Relaxed structures: Mg3SSe2

A uniaxial stress strained Mg3SSe2 along [11-20]. Positive strain is tensile. Indices refer to the conventional cell of the ordered crystal (P3m1). On the cubic axes of the simpler crystal in which S and Se aren't told apart, [11-20] is of the type <110>. The atoms and the rest of the lattice relaxed, so that the only stress is the imposed one.

Mg3SSe2 (P3m1), -0.5% uniaxial strain along [11-20], relaxed in PBE (VASP):
{"group": "Cm", "cell": {"a": 7.228, "b": 4.143, "c": 10.227, "beta": 90.21}, "sites": [["Mg", "2a", 0.0003, 0, 0.9898], ["Mg", "2a", 0.1669, 0.5, 0.6761], ["Mg", "2a", 0.3337, 0, 0.3331], ["S", "2a", 0.4997, 0.5, 0.7488], ["Se", "2a", 0.1664, 0.5, 0.4226], ["Se", "2a", 0.333, 0, 0.0796]]}

Mg3SSe2 (P3m1), -1% uniaxial strain along [11-20], relaxed in PBE (VASP):
{"group": "Cm", "cell": {"a": 7.244, "b": 4.122, "c": 10.237, "beta": 90.4}, "sites": [["Mg", "2a", 0.0006, 0, 0.9896], ["Mg", "2a", 0.1672, 0.5, 0.676], ["Mg", "2a", 0.334, 0, 0.333], ["S", "2a", 0.4995, 0.5, 0.7489], ["Se", "2a", 0.1661, 0.5, 0.4228], ["Se", "2a", 0.3327, 0, 0.0798]]}

Mg3SSe2 (P3m1), -1.5% uniaxial strain along [11-20], relaxed in PBE (VASP):
{"group": "Cm", "cell": {"a": 7.26, "b": 4.101, "c": 10.247, "beta": 90.6}, "sites": [["Mg", "2a", 0.0009, 0, 0.9895], ["Mg", "2a", 0.1674, 0.5, 0.6758], ["Mg", "2a", 0.3343, 0, 0.3328], ["S", "2a", 0.4992, 0.5, 0.749], ["Se", "2a", 0.1658, 0.5, 0.4229], ["Se", "2a", 0.3324, 0, 0.0799]]}

Mg3SSe2 (P3m1), -1.5% uniaxial strain along [11-20], other dimensions held, relaxed in PBE (VASP):
{"group": "Cm", "cell": {"a": 7.211, "b": 4.101, "c": 10.217, "beta": 90.0}, "sites": [["Mg", "2a", 0.0005, 0, 0.0106], ["Mg", "2a", 0.1678, 0.5, 0.3241], ["Mg", "2a", 0.3345, 0, 0.6672], ["S", "2a", 0.4994, 0.5, 0.2511], ["Se", "2a", 0.1659, 0.5, 0.5769], ["Se", "2a", 0.3319, 0, 0.92]]}
